Relaxed structures: CdZnSSe

One point defect at a time was put into strained CdZnSSe: S vacancy; Se-on-S antisite; Zn-on-Cd antisite. The perfect cell has 32 atoms. Its lattice was held, and the atoms relaxed.

A neutral S vacancy in CdZnSSe (Pmm2), under +0.75% of biaxial strain in the (100) plane ({100} on the underlying tetragonal axes), 32-atom cell, relaxed in PBEsol:
{"group": "Fmm2", "cell": {"a": 15.877, "b": 16.339, "c": 11.661}, "sites": [["Cd", "8c", 0, 0.0864, 0.5952], ["Cd", "8c", 0, 0.1294, 0.1143], ["Cd", "16e", 0.2457, 0.1283, 0.6235], ["S", "4a", 0, 0, 0.9936], ["S", "8b", 0.25, 0.25, 0.4896], ["S", "8c", 0, 0.2385, 0.4984], ["S", "8d", 0.2445, 0, 0.9972], ["Se", "16e", 0.1175, 0.1247, 0.7623], ["Se", "16e", 0.1242, 0.1262, 0.2651], ["Zn", "8d", 0.1226, 0, 0.8793], ["Zn", "8d", 0.1517, 0, 0.363], ["Zn", "16e", 0.1217, 0.2477, 0.8848]]}

A neutral Se-on-S antisite in CdZnSSe (Pmm2), under +0.75% of biaxial strain in the (100) plane ({100} on the underlying tetragonal axes), 32-atom cell, relaxed in PBEsol:
{"group": "Fmm2", "cell": {"a": 15.877, "b": 16.339, "c": 11.661}, "sites": [["Cd", "8c", 0, 0.1243, 0.1178], ["Cd", "8c", 0, 0.1293, 0.6214], ["Cd", "16e", 0.2495, 0.1253, 0.6166], ["S", "4a", 0, 0, 0.9894], ["S", "8b", 0.25, 0.25, 0.4892], ["S", "8c", 0, 0.2487, 0.989], ["S", "8d", 0.2482, 0, 0.9894], ["Se", "4a", 0, 0, 0.4897], ["Se", "16e", 0.1257, 0.1258, 0.2622], ["Se", "16e", 0.1259, 0.1254, 0.7645], ["Zn", "8d", 0.124, 0, 0.88], ["Zn", "8d", 0.1302, 0, 0.3759], ["Zn", "16e", 0.1252, 0.2499, 0.3807]]}

A neutral Zn-on-Cd antisite in CdZnSSe (Pmm2), under +0.75% of biaxial strain in the (100) plane ({100} on the underlying tetragonal axes), 32-atom cell, relaxed in PBEsol:
{"group": "Fmm2", "cell": {"a": 15.877, "b": 16.339, "c": 11.661}, "sites": [["Cd", "4a", 0, 0, 0.9919], ["Cd", "8b", 0.25, 0.25, 0.4926], ["Cd", "8c", 0, 0.248, 0.4921], ["Cd", "8d", 0.2487, 0, 0.4925], ["S", "8c", 0, 0.1173, 0.3728], ["S", "8c", 0, 0.1259, 0.8641], ["S", "16e", 0.2489, 0.1247, 0.8632], ["Se", "8d", 0.1183, 0, 0.63], ["Se", "8d", 0.1256, 0, 0.1379], ["Se", "16e", 0.1246, 0.2485, 0.1394], ["Zn", "4a", 0, 0, 0.493], ["Zn", "16e", 0.1239, 0.1242, 0.752], ["Zn", "16e", 0.124, 0.1233, 0.2582]]}
